Relaxed structures: LiCl

The outermost plane of Cl on both faces of a (10-10) film of LiCl was replaced by F, Br or I. The film has 16 atoms in its cell. They relaxed, at the in-plane lattice that an earlier step gave it.

A (10-10) film of LiCl, about 14 Å thick, relaxed in PBE (VASP):
16
Lattice="3.9334 0 0 0 6.2846 0 0 0 24.3443" pbc="T T F"
Cl 1.967 0.037 6.479
Li 1.967 4.116 6.905
Li 0 0.716 7.539
Cl 0 3.146 7.67
Cl 0 6.263 9.88
Li 0 3.881 9.967
Li 1.967 0.718 11
Cl 1.967 3.119 11.061
Li 1.967 3.861 13.344
Cl 1.967 6.261 13.283
Li 0 0.739 14.378
Cl 0 3.121 14.465
Cl 0 0.004 16.674
Li 0 3.858 16.806
Li 1.967 0.973 17.439
Cl 1.967 3.179 17.866

A (10-10) film of LiCl, about 14 Å thick, with F for the outermost Cl, relaxed in PBE (VASP):
16
Lattice="3.9334 0 0 0 6.2846 0 0 0 24.4768" pbc="T T F"
F 1.967 0.039 7.25
Li 1.967 4.554 7.368
Li 0 0.626 7.621
Cl 0 3.256 7.654
Li 0 3.76 10.021
Cl 0 6.151 9.998
Li 1.967 0.606 11.089
Cl 1.967 3.006 11.098
Li 1.967 3.748 13.388
Cl 1.967 6.148 13.378
Li 0 0.617 14.456
Cl 0 3.008 14.479
Cl 0 0.113 16.823
Li 0 3.768 16.856
Li 1.967 1.412 17.109
F 1.967 3.182 17.227

A (10-10) film of LiCl, about 14 Å thick, with Br for the outermost Cl, relaxed in PBE (VASP):
16
Lattice="3.9334 0 0 0 6.2846 0 0 0 24.4768" pbc="T T F"
Br 1.967 0.055 6.267
Li 1.967 4.003 6.87
Li 0 0.731 7.613
Cl 0 3.142 7.762
Cl 0 6.283 9.933
Li 0 3.901 10.036
Li 1.967 0.741 11.061
Cl 1.967 3.14 11.138
Cl 1.967 6.282 13.338
Li 1.967 3.883 13.416
Li 0 0.758 14.44
Cl 0 3.141 14.544
Cl 0 0 16.714
Li 0 3.873 16.863
Li 1.967 0.861 17.607
Br 1.967 3.197 18.21

A (10-10) film of LiCl, about 14 Å thick, with I for the outermost Cl, relaxed in PBE (VASP):
16
Lattice="3.9334 0 0 0 6.2846 0 0 0 24.4768" pbc="T T F"
I 1.967 0.086 5.904
Li 1.967 3.831 6.731
Li 0 0.751 7.623
Cl 0 3.148 7.781
Cl 0 0.026 9.922
Li 0 3.928 10.034
Li 1.967 0.773 11.057
Cl 1.967 3.169 11.146
Cl 1.967 0.027 13.331
Li 1.967 3.915 13.42
Li 0 0.786 14.443
Cl 0 3.168 14.555
Cl 0 0.006 16.696
Li 0 3.893 16.854
Li 1.967 0.689 17.746
I 1.967 3.228 18.573
